Relaxed structures: SmN

In SmN, a fraction x of the Sm atoms was replaced by La. Every composition used one cell of 8 atoms with 4 of these sites, and the atoms and the lattice relaxed.

SmN (Fm-3m), spin-polarized, relaxed in PBEsol (our DFT code):
{"group": "Fm-3m", "cell": {"a": 4.958}, "sites": [["N", "4b", 0, 0, 0.5], ["Sm", "4a", 0, 0, 0]]}

SmN (Fm-3m), spin-polarized, relaxed in r2SCAN (VASP):
{"group": "Fm-3m", "cell": {"a": 5.05}, "sites": [["N", "4b", 0, 0, 0.5], ["Sm", "4a", 0, 0, 0]]}

SmN (Fm-3m), spin-polarized, relaxed in HSE06 (our DFT code) (doubtful: the run may have ended in a false, metastable or unconverged electronic or spin state):
{"group": "Fm-3m", "cell": {"a": 5.082}, "sites": [["N", "4b", 0, 0, 0.5], ["Sm", "4a", 0, 0, 0]]}

LaSm3N4 (Pm-3m), spin-polarized, relaxed in r2SCAN (VASP):
{"group": "Pm-3m", "cell": {"a": 5.125}, "sites": [["La", "1a", 0, 0, 0], ["N", "1b", 0.5, 0.5, 0.5], ["N", "3d", 0, 0, 0.5], ["Sm", "3c", 0, 0.5, 0.5]]}

LaSm3N4 (Pm-3m), spin-polarized, relaxed in HSE06 (our DFT code):
{"group": "Pm-3m", "cell": {"a": 5.103}, "sites": [["La", "1a", 0, 0, 0], ["N", "1b", 0.5, 0.5, 0.5], ["N", "3d", 0, 0, 0.5], ["Sm", "3c", 0, 0.5, 0.5]]}

LaSmN2 (P4/mmm), spin-polarized, relaxed in PBEsol (our DFT code):
{"group": "P4/mmm", "cell": {"a": 3.622, "c": 5.141}, "sites": [["La", "1a", 0, 0, 0], ["N", "1b", 0, 0, 0.5], ["N", "1c", 0.5, 0.5, 0], ["Sm", "1d", 0.5, 0.5, 0.5]]}

LaSmN2 (P4/mmm), spin-polarized, relaxed in r2SCAN (VASP):
{"group": "P4/mmm", "cell": {"a": 3.655, "c": 5.215}, "sites": [["La", "1a", 0, 0, 0], ["N", "1b", 0, 0, 0.5], ["N", "1c", 0.5, 0.5, 0], ["Sm", "1d", 0.5, 0.5, 0.5]]}

LaSmN2 (P4/mmm), spin-polarized, relaxed in HSE06 (our DFT code) (doubtful: the run may have ended in a false, metastable or unconverged electronic or spin state):
{"group": "P4/mmm", "cell": {"a": 3.647, "c": 5.258}, "sites": [["La", "1a", 0, 0, 0], ["N", "1b", 0, 0, 0.5], ["N", "1c", 0.5, 0.5, 0], ["Sm", "1d", 0.5, 0.5, 0.5]]}

La3SmN4 (Pm-3m), spin-polarized, unstable to distortion according to a learned potential, relaxed in HSE06 (our DFT code) (doubtful: the run may have ended in a false, metastable or unconverged electronic or spin state):
{"group": "Pm-3m", "cell": {"a": 5.235}, "sites": [["La", "3d", 0, 0, 0.5], ["N", "1a", 0, 0, 0], ["N", "3c", 0, 0.5, 0.5], ["Sm", "1b", 0.5, 0.5, 0.5]]}

LaN (Fm-3m), relaxed in PBEsol (our DFT code):
{"group": "Fm-3m", "cell": {"a": 5.251}, "sites": [["La", "4a", 0, 0, 0], ["N", "4b", 0, 0, 0.5]]}

LaN (Fm-3m), relaxed in HSE06 (our DFT code):
{"group": "Fm-3m", "cell": {"a": 5.287}, "sites": [["La", "4a", 0, 0, 0], ["N", "4b", 0, 0, 0.5]]}
